Relaxed structures: Cd7S5Te2

In Cd7S5Te2, one Te atom in 6 (site 2 of 2) was replaced by Sb or Bi. All runs used one cell of 42 atoms, in which the atoms and the lattice relaxed.

Cd7S5Te2 (Cm), relaxed in LDA:
{"group": "Cm", "cell": {"a": 7.26, "b": 4.192, "c": 24.241, "beta": 95.74}, "sites": [["Cd", "2a", 0.003, 0, 0.0089], ["Cd", "2a", 0.0696, 0.5, 0.7089], ["Cd", "2a", 0.1367, 0, 0.4103], ["Cd", "2a", 0.2143, 0.5, 0.143], ["Cd", "2a", 0.2915, 0, 0.8744], ["Cd", "2a", 0.3584, 0.5, 0.5753], ["Cd", "2a", 0.4257, 0, 0.2771], ["S", "2a", 0.0355, 0.5, 0.6064], ["S", "2a", 0.1026, 0, 0.3078], ["S", "2a", 0.1798, 0.5, 0.0393], ["S", "2a", 0.3911, 0, 0.1735], ["S", "2a", 0.4683, 0.5, 0.905], ["Te", "2a", 0.2532, 0, 0.7594], ["Te", "2a", 0.3202, 0.5, 0.4606]]}

Sb substituting for Te (site 2 of 2) in Cd7S5Te2 (Cm), 1 in 6, relaxed in LDA:
42
Lattice="6.2563 -3.6121 -0.0005 6.2562 3.612 -0.0002 -2.0867 1.2048 24.2912" pbc="T T T"
Cd 0 0.001 0.21
Cd 4.169 0 0.209
Cd 8.342 0 0.211
S 4.171 -2.408 0.959
S 2.085 1.204 0.96
S 6.256 1.204 0.954
Cd 4.17 -2.408 3.461
Cd 2.085 1.204 3.461
Cd 6.255 1.204 3.453
S 6.256 -1.202 4.211
S 4.172 2.407 4.211
S 8.339 2.407 4.211
Cd 6.256 -1.191 6.709
Cd 4.182 2.402 6.709
Cd 8.33 2.402 6.709
S 0 0.013 7.465
S 4.159 -0.007 7.465
S 8.353 -0.007 7.465
Cd 4.238 0.039 9.935
Cd 8.275 0.039 9.936
Cd 6.256 3.534 9.935
Te 4.171 -2.408 11.181
Te 2.085 1.204 11.181
Sb 6.256 1.204 11.252
Cd 4.17 -2.408 13.983
Cd 2.085 1.204 13.983
Cd 6.256 1.204 13.962
S 2.093 -1.199 14.758
S 6.256 -1.213 14.758
S 4.163 2.413 14.758
Cd 2.094 -1.199 17.225
Cd 6.256 -1.214 17.225
Cd 4.161 2.413 17.225
Te 4.177 0.004 18.468
Te 8.335 0.004 18.468
Te 6.256 3.604 18.468
Cd 4.169 0.002 21.242
Cd 8.339 0.001 21.242
Cd 6.254 3.612 21.242
S 4.169 -2.407 21.995
S 2.083 1.205 21.995
S 6.255 1.205 21.998

Bi substituting for Te (site 2 of 2) in Cd7S5Te2 (Cm), 1 in 6, relaxed in LDA:
42
Lattice="6.2612 -3.6149 -0.0005 6.2611 3.6147 -0.0002 -2.0883 1.2057 24.3454" pbc="T T T"
Cd -0.001 0.002 0.206
Cd 4.172 -0.001 0.205
Cd 8.349 -0.001 0.209
S 6.26 1.205 0.947
S 4.174 -2.409 0.955
S 2.086 1.204 0.955
Cd 6.26 1.205 3.446
Cd 4.174 -2.409 3.456
Cd 2.086 1.205 3.457
S 6.261 -1.202 4.204
S 4.176 2.409 4.204
S 8.345 2.408 4.204
Cd 6.261 -1.19 6.702
Cd 4.187 2.402 6.702
Cd 8.335 2.402 6.702
S 0 0.016 7.456
S 4.16 -0.008 7.456
S 8.362 -0.008 7.456
Cd 4.214 0.023 9.925
Cd 8.308 0.023 9.925
Cd 6.261 3.568 9.925
Te 4.174 -2.41 11.206
Te 2.087 1.205 11.207
Bi 6.261 1.205 11.323
Cd 4.174 -2.41 14.014
Cd 2.087 1.205 14.014
Cd 6.261 1.205 14.106
S 2.108 -1.192 14.815
S 6.261 -1.23 14.815
S 4.152 2.423 14.815
Cd 2.107 -1.193 17.286
Cd 6.261 -1.228 17.285
Cd 4.153 2.422 17.285
Te 4.189 0.009 18.522
Te 8.333 0.009 18.521
Te 6.261 3.597 18.522
Cd 4.173 0.002 21.295
Cd 8.345 0.002 21.295
Cd 6.259 3.614 21.295
S 4.172 -2.408 22.045
S 2.085 1.206 22.046
S 6.26 1.206 22.051
